Trigonal HfNbVN3 from first principles

This crystal was derived from HfNbMoN3 (P312; itself made from MoN by substitution) by replacing Mo by V.

Structure relaxed by r2SCAN in our DFT code. Relaxed separately: the hybrid HSE06 (our DFT code) and PBEsol (our DFT code).

Computing times, on virtual CPUs of a shared AMD EPYC server
Method | k-points | One run
r2SCAN (our DFT code) | 7×7×6 | 92 s on 1 CPU
r2SCAN (GPAW) | 7×7×6 | not given
PBEsol (our DFT code) | 7×7×6 | 80 s on 1 CPU
r2SCAN+rVV10 (our DFT code) | 7×7×6 | 71 s on 1 CPU
HISS (our DFT code) | 7×7×6 | 1.9 min on 12 CPUs
HSE06 (our DFT code) | 7×7×6 | 82 s on 12 CPUs
One run is the wall time to compute the 12-atom cell from scratch, at fixed geometry with those k-points, plus any analysis of its bands, orbitals and charges, which differs between methods.

r2SCAN tends to overstate a metal's moments. HSE06 tends to make a metal's bands too wide and its moments too large, so a GGA is often nearer to measurement. The density of states is a broadened average over interpolated bands, and can be 20% or more from the value at the Fermi level itself. The spins were started parallel, and another order may lie lower.

Property | Method and value
Formation energy (eV/atom) | r2SCAN gives −1.275, HSE06 gives −1.237, PBEsol gives −1.235
Spin moment per atom (μB) | r2SCAN gives 0.17, HSE06 gives 0.17, PBEsol gives 0.08
Volume per atom (Å³) | r2SCAN gives 10.81, HSE06 gives 10.78, PBEsol gives 10.41
Bulk modulus (GPa) | PBEsol gives 292
Density of states within 0.4 eV of E_F (states/eV per atom) | r2SCAN gives 0.32, HSE06 gives 0.22, PBEsol gives 0.47
Shear modulus (GPa) | PBEsol gives 170

It has no band gap in r2SCAN, and the states at the Fermi level are mainly Nb d and V d. It has none in HISS or HSE06 either.

At 0 K, PBEsol finds no imaginary vibration at the zone centre, though HSE06 finds it unstable, with imaginary vibration at the zone centre (down to 358i cm⁻¹).

The crystal is trigonal (P312). Its primitive cell in extended XYZ format, in Å:
12
Lattice="5.2047 0 0 -2.6024 4.5074 0 0 0 5.5319" pbc="T T T"
N -0.86 4.494 1.383
N 0.86 1.516 4.149
N 1.719 3.005 1.383
N 0.86 4.494 4.149
N -0.86 1.516 1.383
N -1.719 3.005 4.149
Nb 0 3.005 0
Nb 2.602 1.502 2.766
V 0 0 0
V 0 3.005 2.766
Hf 0 0 2.766
Hf 2.602 1.502 0